Relaxed structures: NbW3Mo3

One point defect at a time was put into NbW3Mo3: Nb vacancy; Mo vacancy (next to 3 Mo, 3 Nb and 2 W). The perfect cell has 28 atoms. Its lattice was held, and the atoms relaxed.

NbW3Mo3 (R3m), relaxed in PBEsol (VASP):
{"group": "R3m", "cell": {"a": 4.467, "c": 19.161}, "sites": [["Mo", "3a", 0, 0, 0.2857], ["Mo", "3a", 0, 0, 0.4293], ["Mo", "3a", 0, 0, 0.9991], ["Nb", "3a", 0, 0, 0.7144], ["W", "3a", 0, 0, 0.1429], ["W", "3a", 0, 0, 0.5705], ["W", "3a", 0, 0, 0.8582]]}

A neutral Nb vacancy in NbW3Mo3 (R3m), 28-atom cell, relaxed in PBEsol (VASP):
{"group": "R3m", "cell": {"a": 8.934, "c": 19.161}, "sites": [["Mo", "3a", 0, 0, 0.0017], ["Mo", "3a", 0, 0, 0.5701], ["Mo", "3a", 0, 0, 0.7142], ["Mo", "9b", 0.0043, 0.5021, 0.0004], ["Mo", "9b", 0.1679, 0.3358, 0.0468], ["Mo", "9b", 0.1685, 0.337, 0.9045], ["Nb", "9b", 0.0002, 0.5001, 0.2856], ["W", "3a", 0, 0, 0.1425], ["W", "3a", 0, 0, 0.4288], ["W", "3a", 0, 0, 0.8573], ["W", "9b", 0.0007, 0.5004, 0.1412], ["W", "9b", 0.0023, 0.5012, 0.8579], ["W", "9b", 0.167, 0.334, 0.7635]]}

A neutral Mo vacancy (next to 3 Mo, 3 Nb and 2 W) in NbW3Mo3 (R3m), 28-atom cell, relaxed in PBEsol (VASP):
{"group": "R3m", "cell": {"a": 8.934, "c": 19.161}, "sites": [["Mo", "3a", 0, 0, 0.5709], ["Mo", "3a", 0, 0, 0.713], ["Mo", "9b", 0.1673, 0.3346, 0.3343], ["Mo", "9b", 0.1674, 0.3349, 0.9041], ["Mo", "9b", 0.1675, 0.335, 0.0479], ["Nb", "3a", 0, 0, 0.2847], ["Nb", "9b", 0.1726, 0.3451, 0.6201], ["W", "3a", 0, 0, 0.1395], ["W", "3a", 0, 0, 0.4295], ["W", "3a", 0, 0, 0.8547], ["W", "9b", 0.1673, 0.3347, 0.1907], ["W", "9b", 0.1675, 0.335, 0.4758], ["W", "9b", 0.1682, 0.3365, 0.7628]]}
